Au2Ga2SSe3 (P3m1)

Au2Ga2SSe3 was built from In2Ga2SSe3 (P3m1; itself made from GaSe by substitution) by replacing In by Au.

Method
The geometry is from PBE+D3(BJ) (GPAW, 550 eV cutoff) under symmetry constraints. Values from LDA (our DFT code) follow a separate relaxation.

Computing times, on virtual CPUs of a shared Intel Xeon (Granite Rapids) server
Method | k-points | One run
PBE+D3(BJ) (GPAW) | 11×11×2 | 2.7 min on 2 CPUs
LDA (our DFT code) | 11×11×2 | not given
r2SCAN+rVV10 (VASP) | 11×11×2 | not given
One run is the wall time to compute the 8-atom cell from scratch, at fixed geometry with those k-points, plus any analysis of its bands, orbitals and charges, which differs between methods.

The cell's proportions changed by 71% as it relaxed. A machine-learned potential finds that this structure, once disturbed, distorts and gains at least 114 meV per atom. The density of states is a broadened average over interpolated bands, and can be 20% or more from the value at the Fermi level itself. The formation energy's elemental references include the S8 molecule.

Properties
Property | PBE+D3(BJ) | LDA
Formation energy (eV/atom) | −0.144 | −0.174
Volume per atom (Å³) | 23.28 | 22.22
Density of states at E_F (states/eV per atom) | 0.19 | 0.18

It has no band gap in PBE+D3(BJ), and the states at the Fermi level are mainly Au d and Se p. With 15×15×3 k-points in place of 11×11×2, PBE+D3(BJ) gives a density of states at E_F of 0.30 states/eV per atom.

Structure
The crystal is trigonal (P3m1). Its primitive cell in fractional coordinates:
a, b, c = 4.424, 4.424, 10.988 Å; α, β, γ = 90°, 90°, 120°
S 0 0 0.1004
Ga 0.6667 0.3333 0.1326
Ga 0 0 0.6402
Se 0.6667 0.3333 0.6001
Se 0 0 0.394
Se 0.6667 0.3333 0.8962
Au 0 0 0.8731
Au 0.6667 0.3333 0.3636